Relaxed structures: Ru4Rh2NiAl7

Hydrostatic pressure was applied to Ru4Rh2NiAl7. The atoms and the lattice relaxed at each pressure.

Ru4Rh2NiAl7 (C2/m), relaxed in r2SCAN:
{"group": "C2/m", "cell": {"a": 12.562, "b": 4.19, "c": 8.883, "beta": 128.89}, "sites": [["Al", "2c", 0, 0, 0.5], ["Al", "4i", 0.0734, 0.5, 0.7891], ["Al", "4i", 0.144, 0, 0.0706], ["Al", "4i", 0.2141, 0.5, 0.3567], ["Ni", "2b", 0, 0.5, 0], ["Rh", "4i", 0.1418, 0.5, 0.5678], ["Ru", "4i", 0.0703, 0, 0.2792], ["Ru", "4i", 0.2158, 0, 0.8556]]}

Ru4Rh2NiAl7 (C2/m), relaxed in HSE06:
{"group": "C2/m", "cell": {"a": 12.521, "b": 4.176, "c": 8.853, "beta": 128.87}, "sites": [["Al", "2c", 0, 0, 0.5], ["Al", "4i", 0.0738, 0.5, 0.7892], ["Al", "4i", 0.1447, 0, 0.0706], ["Al", "4i", 0.2147, 0.5, 0.3577], ["Ni", "2b", 0, 0.5, 0], ["Rh", "4i", 0.1416, 0.5, 0.5673], ["Ru", "4i", 0.0703, 0, 0.2786], ["Ru", "4i", 0.216, 0, 0.8553]]}

Ru4Rh2NiAl7 (C2/m), at 3 GPa, relaxed in r2SCAN:
{"group": "C2/m", "cell": {"a": 12.505, "b": 4.171, "c": 8.843, "beta": 128.89}, "sites": [["Al", "2c", 0, 0, 0.5], ["Al", "4i", 0.0733, 0.5, 0.7892], ["Al", "4i", 0.1438, 0, 0.0705], ["Al", "4i", 0.214, 0.5, 0.3565], ["Ni", "2b", 0, 0.5, 0], ["Rh", "4i", 0.1418, 0.5, 0.5679], ["Ru", "4i", 0.0704, 0, 0.2793], ["Ru", "4i", 0.2159, 0, 0.8556]]}

Ru4Rh2NiAl7 (C2/m), at 3 GPa, relaxed in PBEsol:
{"group": "C2/m", "cell": {"a": 12.483, "b": 4.163, "c": 8.827, "beta": 128.89}, "sites": [["Al", "2c", 0, 0, 0.5], ["Al", "4i", 0.0731, 0.5, 0.789], ["Al", "4i", 0.1436, 0, 0.0707], ["Al", "4i", 0.2138, 0.5, 0.3561], ["Ni", "2b", 0, 0.5, 0], ["Rh", "4i", 0.142, 0.5, 0.5681], ["Ru", "4i", 0.0705, 0, 0.2798], ["Ru", "4i", 0.2155, 0, 0.8557]]}

Ru4Rh2NiAl7 (C2/m), at 3 GPa, relaxed in HSE06:
{"group": "C2/m", "cell": {"a": 12.465, "b": 4.158, "c": 8.814, "beta": 128.87}, "sites": [["Al", "2c", 0, 0, 0.5], ["Al", "4i", 0.0738, 0.5, 0.7892], ["Al", "4i", 0.1446, 0, 0.0706], ["Al", "4i", 0.2145, 0.5, 0.3575], ["Ni", "2b", 0, 0.5, 0], ["Rh", "4i", 0.1416, 0.5, 0.5674], ["Ru", "4i", 0.0703, 0, 0.2787], ["Ru", "4i", 0.216, 0, 0.8554]]}

Ru4Rh2NiAl7 (C2/m), at 6 GPa, relaxed in r2SCAN:
{"group": "C2/m", "cell": {"a": 12.451, "b": 4.153, "c": 8.805, "beta": 128.89}, "sites": [["Al", "2c", 0, 0, 0.5], ["Al", "4i", 0.0733, 0.5, 0.7892], ["Al", "4i", 0.1437, 0, 0.0705], ["Al", "4i", 0.2139, 0.5, 0.3564], ["Ni", "2b", 0, 0.5, 0], ["Rh", "4i", 0.1418, 0.5, 0.5679], ["Ru", "4i", 0.0704, 0, 0.2794], ["Ru", "4i", 0.2159, 0, 0.8556]]}

Ru4Rh2NiAl7 (C2/m), at 6 GPa, relaxed in PBEsol:
{"group": "C2/m", "cell": {"a": 12.428, "b": 4.145, "c": 8.789, "beta": 128.89}, "sites": [["Al", "2c", 0, 0, 0.5], ["Al", "4i", 0.0731, 0.5, 0.7891], ["Al", "4i", 0.1435, 0, 0.0706], ["Al", "4i", 0.2137, 0.5, 0.3559], ["Ni", "2b", 0, 0.5, 0], ["Rh", "4i", 0.142, 0.5, 0.5681], ["Ru", "4i", 0.0705, 0, 0.2799], ["Ru", "4i", 0.2156, 0, 0.8557]]}

Ru4Rh2NiAl7 (C2/m), at 6 GPa, relaxed in HSE06:
{"group": "C2/m", "cell": {"a": 12.412, "b": 4.14, "c": 8.777, "beta": 128.87}, "sites": [["Al", "2c", 0, 0, 0.5], ["Al", "4i", 0.0737, 0.5, 0.7893], ["Al", "4i", 0.1444, 0, 0.0705], ["Al", "4i", 0.2144, 0.5, 0.3573], ["Ni", "2b", 0, 0.5, 0], ["Rh", "4i", 0.1416, 0.5, 0.5674], ["Ru", "4i", 0.0703, 0, 0.2787], ["Ru", "4i", 0.216, 0, 0.8554]]}

Ru4Rh2NiAl7 (C2/m), at 9 GPa, relaxed in r2SCAN:
{"group": "C2/m", "cell": {"a": 12.4, "b": 4.136, "c": 8.77, "beta": 128.89}, "sites": [["Al", "2c", 0, 0, 0.5], ["Al", "4i", 0.0732, 0.5, 0.7893], ["Al", "4i", 0.1435, 0, 0.0704], ["Al", "4i", 0.2138, 0.5, 0.3562], ["Ni", "2b", 0, 0.5, 0], ["Rh", "4i", 0.1418, 0.5, 0.5679], ["Ru", "4i", 0.0704, 0, 0.2794], ["Ru", "4i", 0.2159, 0, 0.8557]]}

Ru4Rh2NiAl7 (C2/m), at 9 GPa, relaxed in PBEsol:
{"group": "C2/m", "cell": {"a": 12.377, "b": 4.128, "c": 8.753, "beta": 128.89}, "sites": [["Al", "2c", 0, 0, 0.5], ["Al", "4i", 0.073, 0.5, 0.7891], ["Al", "4i", 0.1433, 0, 0.0705], ["Al", "4i", 0.2136, 0.5, 0.3558], ["Ni", "2b", 0, 0.5, 0], ["Rh", "4i", 0.142, 0.5, 0.5682], ["Ru", "4i", 0.0705, 0, 0.2799], ["Ru", "4i", 0.2156, 0, 0.8557]]}

Ru4Rh2NiAl7 (C2/m), at 9 GPa, relaxed in HSE06:
{"group": "C2/m", "cell": {"a": 12.362, "b": 4.124, "c": 8.742, "beta": 128.87}, "sites": [["Al", "2c", 0, 0, 0.5], ["Al", "4i", 0.0737, 0.5, 0.7894], ["Al", "4i", 0.1442, 0, 0.0704], ["Al", "4i", 0.2143, 0.5, 0.3572], ["Ni", "2b", 0, 0.5, 0], ["Rh", "4i", 0.1416, 0.5, 0.5674], ["Ru", "4i", 0.0703, 0, 0.2788], ["Ru", "4i", 0.2161, 0, 0.8554]]}

Ru4Rh2NiAl7 (C2/m), at 12 GPa, relaxed in r2SCAN:
{"group": "C2/m", "cell": {"a": 12.352, "b": 4.12, "c": 8.736, "beta": 128.89}, "sites": [["Al", "2c", 0, 0, 0.5], ["Al", "4i", 0.0732, 0.5, 0.7893], ["Al", "4i", 0.1434, 0, 0.0703], ["Al", "4i", 0.2137, 0.5, 0.3561], ["Ni", "2b", 0, 0.5, 0], ["Rh", "4i", 0.1418, 0.5, 0.5679], ["Ru", "4i", 0.0704, 0, 0.2795], ["Ru", "4i", 0.2159, 0, 0.8557]]}

Ru4Rh2NiAl7 (C2/m), at 12 GPa, relaxed in PBEsol:
{"group": "C2/m", "cell": {"a": 12.329, "b": 4.112, "c": 8.719, "beta": 128.89}, "sites": [["Al", "2c", 0, 0, 0.5], ["Al", "4i", 0.073, 0.5, 0.7892], ["Al", "4i", 0.1432, 0, 0.0705], ["Al", "4i", 0.2135, 0.5, 0.3557], ["Ni", "2b", 0, 0.5, 0], ["Rh", "4i", 0.142, 0.5, 0.5682], ["Ru", "4i", 0.0705, 0, 0.28], ["Ru", "4i", 0.2157, 0, 0.8558]]}

Ru4Rh2NiAl7 (C2/m), at 12 GPa, relaxed in HSE06:
{"group": "C2/m", "cell": {"a": 12.315, "b": 4.108, "c": 8.709, "beta": 128.87}, "sites": [["Al", "2c", 0, 0, 0.5], ["Al", "4i", 0.0736, 0.5, 0.7894], ["Al", "4i", 0.1441, 0, 0.0704], ["Al", "4i", 0.2142, 0.5, 0.357], ["Ni", "2b", 0, 0.5, 0], ["Rh", "4i", 0.1416, 0.5, 0.5675], ["Ru", "4i", 0.0703, 0, 0.2789], ["Ru", "4i", 0.2161, 0, 0.8554]]}
